Monoclinic C4H9Cl2F3O3PSeSb from first principles

C4H9Cl2F3O3PSeSb was built from C4H9Cl2F3O3PSSb (P21/c) by replacing S by Se.

Method
r2SCAN+D3(BJ): meta-GGA DFT (our DFT code), gave the structure
HSE06+D3(BJ): hybrid DFT (our DFT code), relaxed for itself

Computing times, on virtual CPUs of a shared AMD EPYC server
Method | k-points | One run
r2SCAN+D3(BJ) (our DFT code) | 3×2×2 | 92 s on 6 CPUs
MS-PBEl (VASP) | 3×2×2 | not given
r2SCAN+D3(BJ)-ATM (our DFT code) | 3×2×2 | 56 s on 6 CPUs
HISS+SOC (our DFT code) | 2×2×2 | 11 min on 16 CPUs
HSE06+D3(BJ) (our DFT code) | 2×2×2 | 1.8 min on 8 CPUs
One run is the wall time to compute the 96-atom cell from scratch, at fixed geometry with those k-points, plus any analysis of its bands, orbitals and charges, which differs between methods. Semilocal runs correct the energies, forces and stresses of HISS+SOC (our DFT code) and HSE06+D3(BJ) (our DFT code) for a coarse k-mesh, and a single run's time leaves them out.

Spin-orbit coupling is left out of the properties listed below, though the crystal holds Sb. The formation energy's elemental references include diamond-cubic C and orthorhombic P. HSE06+D3(BJ) (our DFT code): In tests on layered crystals, this functional made a layer's own lattice about 1% too small, and put the layers about 3% too close. The HSE06+D3(BJ) k-mesh is coarse, which can put its gap about 0.05 eV off.

Structure
data_C4H9Cl2F3O3PSeSb
_symmetry_space_group_name_H-M 'P21/c'
_symmetry_Int_Tables_number 14
_cell_length_a 10.897
_cell_length_b 11.101
_cell_length_c 12.201
_cell_angle_alpha 90
_cell_angle_beta 114.71
_cell_angle_gamma 90
loop_
_atom_site_label
_atom_site_fract_x
_atom_site_fract_y
_atom_site_fract_z
H1 0.3514 0.0881 0.4857
H2 0.3682 0.2148 0.404
H3 0.4762 0.0888 0.4272
H4 0.7839 0.386 0.1158
H5 0.6626 0.3483 0.1728
H6 0.1632 0.8501 0.2289
H7 0.0769 0.1215 0.3227
H8 0.0134 0.0712 0.1694
H9 0.0967 0.2123 0.2117
C1 0.3747 0.1171 0.4112
C2 0.7586 0.3931 0.193
C3 0.094 0.1201 0.2409
C4 0.1782 0.5012 0.1531
O1 0.4658 0.4969 0.2149
O2 0.3325 0.2843 0.1883
O3 0.3819 0.4256 0.3871
F1 0.0824 0.4399 0.1692
F2 0.1811 0.6134 0.1906
F3 0.1521 0.5012 0.0362
P1 0.2544 0.0496 0.2738
Se1 0.3577 0.4185 0.2472
Cl1 0.2741 0.8643 0.043
Cl2 0.1001 0.3602 0.4628
Sb1 0.3271 0.0734 0.0952

Stability
At 0 K, r2SCAN+D3(BJ) finds a vibration that is very soft or unstable, though r2SCAN+D3(BJ)-ATM in our DFT code finds no imaginary vibration at the zone centre.

Properties
Property | Method and value
Band gap (eV) | r2SCAN+D3(BJ) gives 3.78, HSE06+D3(BJ) gives 4.69
Formation energy (eV/atom) | r2SCAN+D3(BJ) gives −0.660, HSE06+D3(BJ) gives −0.625
Volume per atom (Å³) | r2SCAN+D3(BJ) gives 13.97, HSE06+D3(BJ) gives 14.16

In VASP, rVV10 gives a band gap of 2.25 eV (while in our DFT code it gives 2.62 eV).